Orthorhombic Cr3FeCo3B7 from first principles

The starting structure is that of Nb3Co4B7 (Cmcm), with Nb replaced by Cr, and the Co on one of its sites replaced by Fe.

VASP relaxed the atoms and the lattice in PBE, with PBE PAW potentials (B, Cr_pv, Fe_pv, Co), a 520 eV cutoff, Gaussian smearing of 0.1 eV and 9×3×9 k-points along the computed cell's own vectors. The spins are collinear and spin–orbit coupling is left out, so no moment has an orbital part. An atom's moment is the part within a sphere round it, so the atoms' moments needn't add up to the cell's. In a test, such moments on V to Ni lay typically 0.2 to 0.4 μB from measured ordered moments. In a test, a search of spin orders like the one below ended with antiparallel spins for three in four known antiferromagnets, and with parallel ones for seven in eight ferromagnets.

Computing times, on virtual CPUs of a shared server
Method | k-points | Work | Runs | Total CPU time
PBE (VASP) | 9×3×9 | 1 cell of 28 atoms, relaxed | 5 | 10 h
A total includes any relaxation, mostly from another method's geometry, and further runs for band edges, spin states, other properties or references, whose cells and meshes can differ.

The PBE formation energy is against the pure elements, each relaxed by the same method, and has no fitted corrections. In a test on known compounds, such values lay typically 0.05 eV per atom from measured enthalpies, and over 0.18 in one case of ten. It doesn't show whether the crystal is stable against other compounds.

The crystal is orthorhombic, Cmcm (No. 63), with a = 2.956 Å, b = 17.745 Å, c = 8.850 Å. These and the sites are of the conventional cell, and the computed one has 28 atoms.

Element | Site | Position | Spin moment in PBE (μB)
B | 4c | 0, 0.0465, 1/4 | 0.00
B | 8f | 0, 0.1115, 0.6468 | −0.03
B | 8f | 0, 0.7129, 0.1462 | −0.04
B | 8f | 0, 0.0151, 0.5909 | 0.01
Cr | 4c | 0, 0.3041, 1/4 | 1.67
Cr | 8f | 0, 0.5736, 0.0492 | −0.16
Fe | 4c | 0, 0.4587, 1/4 | −0.13
Co | 4c | 0, 0.1552, 1/4 | 0.22
Co | 8f | 0, 0.1954, 0.5070 | 0.57

Property | Method and value
Net spin moment of the 28-atom cell | PBE gives 5.04 μB
Formation energy | PBE gives −0.325 eV/atom
Volume | PBE gives 8.29 Å³ per atom

In PBE the state given has antiparallel spins that don't cancel, and no gap or one of under 0.1 eV. Its spins started with sizes of 3 μB on Cr, 3 μB on Fe and 2.5 μB on Co. The crystal was first relaxed from a start with parallel spins, and two other patterns of signs were then tried at that geometry. The first state is the one given. The nearest other had antiparallel spins that cancel, and lay 4 meV per atom of Co or Cr above it. So small a difference leaves the true order open. The relaxation kept the symmetry of the atoms and their starting spins. Any distortions of under 0.02 Å were then averaged out.